CsK3Pb2O6 (Pm)

CsK3Pb2O6 was derived from Cs2PbO3 (Cmcm) by replacing 75% of the Cs by K in an ordered pattern.

Structure relaxed by PBEsol in the program Quantum ESPRESSO. Also run on that structure: the hybrid HSE03 (VASP) and LDA (VASP). Relaxed separately: the machine-learned potential SevenNet-0.

Computing times, on virtual CPUs of a shared server
Method | k-points | One run
PBEsol (Quantum ESPRESSO) | 4×4×4 | 3.3 min on 6 CPUs
LDA (VASP) | 4×4×4 | not given
HSE03 (VASP) | 2×2×2 | not given
SevenNet-0 | n/a | under 1 s on 1 CPU
One run is the wall time to compute the 12-atom cell from scratch, at fixed geometry with those k-points, plus any analysis of its bands, orbitals and charges, which differs between methods.

Spin-orbit coupling is left out of the properties listed below, though the crystal holds Pb.

data_CsK3Pb2O6
_symmetry_space_group_name_H-M 'Pm'
_symmetry_Int_Tables_number 6
_cell_length_a 6.321
_cell_length_b 6.009
_cell_length_c 6.658
_cell_angle_alpha 90
_cell_angle_beta 111.9
_cell_angle_gamma 90
loop_
_atom_site_label
_atom_site_fract_x
_atom_site_fract_y
_atom_site_fract_z
O1 0.3063 0.5 0.413
O2 0.6673 0 0.5914
O3 0.17 0.2475 0.9043
O4 0.8316 0.2508 0.09
K1 0.2237 0 0.5267
K2 0.5314 0 0.1775
Cs1 0.7987 0.5 0.4869
K3 0.4707 0.5 0.821
Pb1 0.0865 0.5 0.1005
Pb2 0.9124 0 0.8944

Pb has 5 O at 2.03 to 2.19 Å.

At 0 K, SevenNet-0 finds it unstable, with imaginary vibration at the zone centre (down to 65i cm⁻¹).

Property | Method and value
Band gap (eV) | PBEsol gives 1.37, HSE03 gives 2.53, LDA gives 1.28
Formation energy (eV/atom) | PBEsol gives −1.281, SevenNet-0 gives −1.268
Volume per atom (Å³) | PBEsol gives 19.55, SevenNet-0 gives 21.02
Harmonic-mean electron mass (m_e) | LDA gives 0.423

In PBEsol the gap is direct; the valence edge is mainly O p.